CdMgBr2I2 (Pmm2)

This crystal was derived from CdHgBr2I2 (Pmm2; itself made from HgI2 by substitution) by replacing Hg by Mg.

PBE+D3(BJ): plane-wave DFT (VASP), gave the structure
HSE06@PBE: hybrid DFT (GPAW), at the PBE+D3(BJ) geometry
LDA: plane-wave DFT (Quantum ESPRESSO), relaxed for itself

Computing times, on virtual CPUs of a shared server
Method | k-points | One run
PBE+D3(BJ) (VASP) | 6×6×2 | not given
LDA (Quantum ESPRESSO) | 6×6×2 | 97 s on 4 CPUs
HSE06@PBE (GPAW) | 4×4×1 | not given
One run is the wall time to compute the 6-atom cell from scratch, at fixed geometry with those k-points, plus any analysis of its bands, orbitals and charges, which differs between methods.

Spin-orbit coupling is left out of the properties listed below, though the crystal holds I. The formation energy's elemental references include the Br2 molecule and the I2 molecule.

The crystal is orthorhombic (Pmm2). Its primitive cell in JSON:
{"lattice_angstrom": [[4.2317, 0.0, 0.0], [0.0, 4.2225, 0.0], [0.0, 0.0, 12.0141]], "species": ["Br", "Br", "Cd", "I", "I", "Mg"], "fractional": [[0.0, 0.5, 0.3738], [0.0, 0.5, 0.861], [0.5, 0.5, 0.9935], [0.5, 0.0, 0.1457], [0.5, 0.0, 0.6343], [0.0, 0.0, 0.4917]]}

Mg has 2 Br at 2.54 and 2 I at 2.72 Å; Cd has 2 Br at 2.65 and 2 I at 2.79 Å.

Band gap (eV): PBE+D3(BJ) gives 2.26, HSE06@PBE gives 3.18, LDA gives 2.14
Formation energy (eV/atom): PBE+D3(BJ) gives −1.175
Volume per atom (Å³): PBE+D3(BJ) gives 35.78, LDA gives 33.00
Mean static permittivity: PBE+D3(BJ) gives 7.1
Bulk modulus (GPa): PBE+D3(BJ) gives 14
Harmonic-mean electron mass (m_e): PBE+D3(BJ) gives 0.327
Mean electronic permittivity: PBE+D3(BJ) gives 3.76

In PBE+D3(BJ) the gap is indirect; the valence edge is mainly I p.

At 0 K, PBE+D3(BJ) finds no imaginary vibration at the zone centre.